Relaxed structures: NiSi

In NiSi, one Ni atom in 16 was replaced by Fe, Co or Pd. All runs used one cell of 32 atoms, in which the atoms and the lattice relaxed.

NiSi (Pmmn), relaxed in HSE12s:
{"group": "Pmmn", "origin": 2, "cell": {"a": 2.961, "b": 3.253, "c": 4.644}, "sites": [["Ni", "2a", 0.25, 0.25, 0.1572], ["Si", "2a", 0.25, 0.25, 0.6586]]}

Fe substituting for Ni in NiSi (Pmmn), 1 in 16, relaxed in r2SCAN:
{"group": "Fmm2", "cell": {"a": 11.833, "b": 13.079, "c": 9.341}, "sites": [["Fe", "4a", 0, 0, 0.0804], ["Ni", "4a", 0, 0, 0.5794], ["Ni", "8b", 0.25, 0.25, 0.0796], ["Ni", "8c", 0, 0.2482, 0.5781], ["Ni", "8d", 0.2483, 0, 0.0786], ["Ni", "16e", 0.1259, 0.1273, 0.9198], ["Ni", "16e", 0.126, 0.1246, 0.4223], ["Si", "4a", 0, 0, 0.3261], ["Si", "4a", 0, 0, 0.8327], ["Si", "8b", 0.25, 0.25, 0.3276], ["Si", "8c", 0, 0.249, 0.3282], ["Si", "8d", 0.2488, 0, 0.829], ["Si", "16e", 0.121, 0.1228, 0.1709], ["Si", "16e", 0.1265, 0.1247, 0.6718]]}

Fe substituting for Ni in NiSi (Pmmn), 1 in 16, relaxed in PBEsol:
{"group": "Fmm2", "cell": {"a": 11.836, "b": 13.045, "c": 9.35}, "sites": [["Fe", "4a", 0, 0, 0.0805], ["Ni", "4a", 0, 0, 0.5793], ["Ni", "8b", 0.25, 0.25, 0.0795], ["Ni", "8c", 0, 0.2484, 0.578], ["Ni", "8d", 0.2482, 0, 0.0786], ["Ni", "16e", 0.1259, 0.1273, 0.9199], ["Ni", "16e", 0.126, 0.1246, 0.4223], ["Si", "4a", 0, 0, 0.3267], ["Si", "4a", 0, 0, 0.8333], ["Si", "8b", 0.25, 0.25, 0.3281], ["Si", "8c", 0, 0.2491, 0.3288], ["Si", "8d", 0.249, 0, 0.8295], ["Si", "16e", 0.1214, 0.123, 0.1704], ["Si", "16e", 0.1263, 0.1247, 0.6713]]}

Fe substituting for Ni in NiSi (Pmmn), 1 in 16, relaxed in HSE06:
{"group": "Fmm2", "cell": {"a": 12.184, "b": 12.707, "c": 9.326}, "sites": [["Fe", "4a", 0, 0, 0.0807], ["Ni", "4a", 0, 0, 0.5797], ["Ni", "8b", 0.25, 0.25, 0.0799], ["Ni", "8c", 0, 0.2483, 0.5781], ["Ni", "8d", 0.2495, 0, 0.5785], ["Ni", "16e", 0.126, 0.1248, 0.4221], ["Ni", "16e", 0.1265, 0.1272, 0.92], ["Si", "4a", 0, 0, 0.3257], ["Si", "4a", 0, 0, 0.8348], ["Si", "8b", 0.25, 0.25, 0.328], ["Si", "8c", 0, 0.249, 0.3295], ["Si", "8d", 0.2492, 0, 0.8297], ["Si", "16e", 0.121, 0.1217, 0.1697], ["Si", "16e", 0.1259, 0.1252, 0.6712]]}

Co substituting for Ni in NiSi (Pmmn), 1 in 16, relaxed in r2SCAN:
{"group": "Fmm2", "cell": {"a": 11.872, "b": 13.054, "c": 9.327}, "sites": [["Co", "4a", 0, 0, 0.0805], ["Ni", "4a", 0, 0, 0.5792], ["Ni", "8b", 0.25, 0.25, 0.0791], ["Ni", "8c", 0, 0.2492, 0.578], ["Ni", "8d", 0.2499, 0, 0.0783], ["Ni", "16e", 0.1255, 0.1248, 0.4219], ["Ni", "16e", 0.1256, 0.1261, 0.9208], ["Si", "4a", 0, 0, 0.3272], ["Si", "4a", 0, 0, 0.8318], ["Si", "8b", 0.25, 0.25, 0.3278], ["Si", "8c", 0, 0.2493, 0.328], ["Si", "8d", 0.2495, 0, 0.8284], ["Si", "16e", 0.1226, 0.1232, 0.1709], ["Si", "16e", 0.1255, 0.125, 0.6719]]}

Co substituting for Ni in NiSi (Pmmn), 1 in 16, relaxed in PBEsol:
{"group": "Fmm2", "cell": {"a": 11.861, "b": 13.032, "c": 9.339}, "sites": [["Co", "4a", 0, 0, 0.0806], ["Ni", "4a", 0, 0, 0.5792], ["Ni", "8b", 0.25, 0.25, 0.0791], ["Ni", "8c", 0, 0.2493, 0.578], ["Ni", "8d", 0.2498, 0, 0.0783], ["Ni", "16e", 0.1255, 0.1248, 0.4219], ["Ni", "16e", 0.1256, 0.1261, 0.9208], ["Si", "4a", 0, 0, 0.3278], ["Si", "4a", 0, 0, 0.8325], ["Si", "8b", 0.25, 0.25, 0.3283], ["Si", "8c", 0, 0.2493, 0.3286], ["Si", "8d", 0.2495, 0, 0.8289], ["Si", "16e", 0.1227, 0.1233, 0.1704], ["Si", "16e", 0.1254, 0.1249, 0.6713]]}

Co substituting for Ni in NiSi (Pmmn), 1 in 16, relaxed in HSE06:
{"group": "Fmm2", "cell": {"a": 11.911, "b": 12.997, "c": 9.309}, "sites": [["Co", "4a", 0, 0, 0.0808], ["Ni", "4a", 0, 0, 0.5795], ["Ni", "8b", 0.25, 0.25, 0.0793], ["Ni", "8c", 0, 0.2491, 0.578], ["Ni", "8d", 0.2496, 0, 0.5783], ["Ni", "16e", 0.1254, 0.1248, 0.4217], ["Ni", "16e", 0.1256, 0.1261, 0.9208], ["Si", "4a", 0, 0, 0.3277], ["Si", "4a", 0, 0, 0.8335], ["Si", "8b", 0.25, 0.25, 0.3287], ["Si", "8c", 0, 0.2492, 0.3287], ["Si", "8d", 0.2495, 0, 0.829], ["Si", "16e", 0.1225, 0.1229, 0.1699], ["Si", "16e", 0.1254, 0.1251, 0.6712]]}

Pd substituting for Ni in NiSi (Pmmn), 1 in 16, relaxed in r2SCAN:
{"group": "Fmm2", "cell": {"a": 11.914, "b": 13.172, "c": 9.384}, "sites": [["Ni", "4a", 0, 0, 0.5787], ["Ni", "8b", 0.25, 0.25, 0.0784], ["Ni", "8c", 0, 0.2492, 0.0789], ["Ni", "8d", 0.2495, 0, 0.5792], ["Ni", "16e", 0.1256, 0.1254, 0.4223], ["Ni", "16e", 0.1278, 0.1271, 0.9189], ["Pd", "4a", 0, 0, 0.0757], ["Si", "4a", 0, 0, 0.3353], ["Si", "4a", 0, 0, 0.8221], ["Si", "8b", 0.25, 0.25, 0.3287], ["Si", "8c", 0, 0.2498, 0.3287], ["Si", "8d", 0.2494, 0, 0.3286], ["Si", "16e", 0.1249, 0.1254, 0.6712], ["Si", "16e", 0.1295, 0.1285, 0.1734]]}

Pd substituting for Ni in NiSi (Pmmn), 1 in 16, relaxed in PBEsol:
{"group": "Fmm2", "cell": {"a": 11.888, "b": 13.153, "c": 9.396}, "sites": [["Ni", "4a", 0, 0, 0.5787], ["Ni", "8b", 0.25, 0.25, 0.0784], ["Ni", "8c", 0, 0.2492, 0.0788], ["Ni", "8d", 0.2496, 0, 0.5792], ["Ni", "16e", 0.1256, 0.1254, 0.4224], ["Ni", "16e", 0.1276, 0.127, 0.919], ["Pd", "4a", 0, 0, 0.0755], ["Si", "4a", 0, 0, 0.3355], ["Si", "4a", 0, 0, 0.8227], ["Si", "8b", 0.25, 0.25, 0.3293], ["Si", "8c", 0, 0.2497, 0.3293], ["Si", "8d", 0.2494, 0, 0.3291], ["Si", "16e", 0.1249, 0.1254, 0.6707], ["Si", "16e", 0.1291, 0.1284, 0.1728]]}

Pd substituting for Ni in NiSi (Pmmn), 1 in 16, relaxed in HSE12s:
{"group": "Fmm2", "cell": {"a": 11.957, "b": 13.035, "c": 9.34}, "sites": [["Ni", "4a", 0, 0, 0.5788], ["Ni", "8b", 0.25, 0.25, 0.0786], ["Ni", "8c", 0, 0.2495, 0.079], ["Ni", "8d", 0.2498, 0, 0.5792], ["Ni", "16e", 0.1254, 0.1253, 0.4224], ["Ni", "16e", 0.1274, 0.1271, 0.9187], ["Pd", "4a", 0, 0, 0.0754], ["Si", "4a", 0, 0, 0.336], ["Si", "4a", 0, 0, 0.8225], ["Si", "8b", 0.25, 0.25, 0.33], ["Si", "8c", 0, 0.2496, 0.3295], ["Si", "8d", 0.2493, 0, 0.3294], ["Si", "16e", 0.1251, 0.1254, 0.6703], ["Si", "16e", 0.1292, 0.1285, 0.1726]]}

Pd substituting for Ni in NiSi (Pmmn), 1 in 16, relaxed in HSE06:
{"group": "Fmm2", "cell": {"a": 11.964, "b": 13.116, "c": 9.365}, "sites": [["Ni", "4a", 0, 0, 0.5788], ["Ni", "8b", 0.25, 0.25, 0.0786], ["Ni", "8c", 0, 0.2495, 0.079], ["Ni", "8d", 0.2498, 0, 0.5793], ["Ni", "16e", 0.1255, 0.1253, 0.4223], ["Ni", "16e", 0.1275, 0.1271, 0.9188], ["Pd", "4a", 0, 0, 0.0756], ["Si", "4a", 0, 0, 0.3358], ["Si", "4a", 0, 0, 0.8227], ["Si", "8b", 0.25, 0.25, 0.3297], ["Si", "8c", 0, 0.2496, 0.3294], ["Si", "8d", 0.2493, 0, 0.3293], ["Si", "16e", 0.1251, 0.1254, 0.6704], ["Si", "16e", 0.1291, 0.1284, 0.1726]]}
